Tetragonal GeScGaS4 from first principles

GeScGaS4 was derived from GeBiSbTe4 (I-4m2; itself made from GeSb2Te4 by substitution) by replacing Sb by Ga, then replacing Te by S, then replacing Bi by Sc.

The geometry is from PBE (VASP, 500 eV cutoff) under symmetry constraints. Values from the machine-learned potential PET-MAD-S 1.6 follow a separate relaxation.

Computing times, on virtual CPUs of a shared server
Method | k-points | One run
PBE (VASP) | 10×10×10 | 4.9 min on 2 CPUs
PET-MAD-S 1.6 | n/a | under 1 s on 1 CPU
One run is the wall time to compute the 7-atom cell from scratch, at fixed geometry with those k-points, plus any analysis of its bands, orbitals and charges, which differs between methods.

A machine-learned potential finds that this structure, once disturbed, distorts and gains at least 19 meV per atom. The density of states is a broadened average over interpolated bands, and can be 20% or more from the value at the Fermi level itself. The formation energy's elemental references include the S8 molecule.

The crystal is tetragonal (I-4m2). Its primitive cell in extended XYZ format, in Å:
7
Lattice="-2.6057 2.6057 5.1503 2.6057 -2.6057 5.1503 2.6057 2.6057 -5.1503" pbc="T T T"
Ge 0 0 0
Ga 0 0 5.15
S 2.606 0 5.124
S 0 0 2.671
S 2.606 0 0.026
S 0 0 7.63
Sc 2.606 0 2.575

At 0 K, PET-MAD-S 1.6 finds it unstable, with imaginary vibration at the zone centre (down to 110i cm⁻¹).

Property | Method and value
Formation energy (eV/atom) | PBE gives −0.788, PET-MAD-S 1.6 gives −0.972
Volume per atom (Å³) | PBE gives 19.98, PET-MAD-S 1.6 gives 19.54
Density of states at E_F (states/eV per atom) | PBE gives 0.18

It has no band gap in PBE.